Computed properties of Mn3Fe5 (Pmm2)

The starting structure is a calculated one from the Alexandria database (agm003290421).

PBEsol: plane-wave DFT (our DFT code), gave the structure
PBEsol+SOC: plane-wave DFT (VASP), at the PBEsol geometry
MACE-MPA-0: machine-learned potential, relaxed for itself
rev-vdW-DF2: plane-wave DFT (VASP), at the PBEsol geometry

Computing times, on virtual CPUs of a shared AMD EPYC server
Method | k-points | One run
PBEsol (our DFT code) | 15×9×4 | 93 s on 2 CPUs
PBEsol+SOC (VASP) | 15×9×4 | not given
rev-vdW-DF2 (VASP) | 15×9×4 | not given
MACE-MPA-0 | n/a | under 1 s on 1 CPU
PBEsol+DMFT (w2dynamics) | 16×10×6 | not given
One run is the wall time to compute the 8-atom cell from scratch, at fixed geometry with those k-points, plus any analysis of its bands, orbitals and charges, which differs between methods. DMFT's k-points and times are for primitive cells, which can have fewer atoms, and one run covers its bands and all the iterations of its loop.

The formation energy's elemental references include antiferromagnetic fcc Mn. The density of states is a broadened average over interpolated bands, and can be 20% or more from the value at the Fermi level itself. The spins were started parallel, and another order may lie lower.

The crystal is orthorhombic, Pmm2 (No. 25), with a = 2.437 Å, b = 3.879 Å, c = 8.482 Å. Its sites are Mn 1a (0, 0, 0.999), 1b (0, 1/2, 0.164), 1c (1/2, 0, 0.253); Fe 1a (0, 0, 0.499), 1b (0, 1/2, 0.666), 1c (1/2, 0, 0.748), 1d (1/2, 1/2, 0.417), 1d (1/2, 1/2, 0.915).

Property | Method and value
Formation energy (eV/atom) | MACE-MPA-0 gives 0.019
Volume per atom (Å³) | MACE-MPA-0 gives 10.47
Bulk modulus (GPa) | MACE-MPA-0 gives 217
Density of states within 0.4 eV of E_F (states/eV per atom) | PBEsol+SOC gives 1.25, rev-vdW-DF2 gives 1.26

The force field MEAM disagrees on the volume per atom, giving 11.99 Å³. PBEsol in the program GPAW has no result, as it didn't converge within the allowed steps. r2SCAN in our DFT code has no result, as its relaxation didn't settle in 14 steps. Dynamical mean-field theory (PBEsol+DMFT in w2dynamics; U = 6.6 eV and J = 0.82 eV on Fe d; U = 6 eV and J = 0.76 eV on Mn d) describes the paramagnet at 600 K. Such results depend on U and J. The paramagnet is a Fermi liquid. It has a mass enhancement of 1.5 and no large unscreened d moment.

At 0 K, PBEsol finds no imaginary vibration at the zone centre.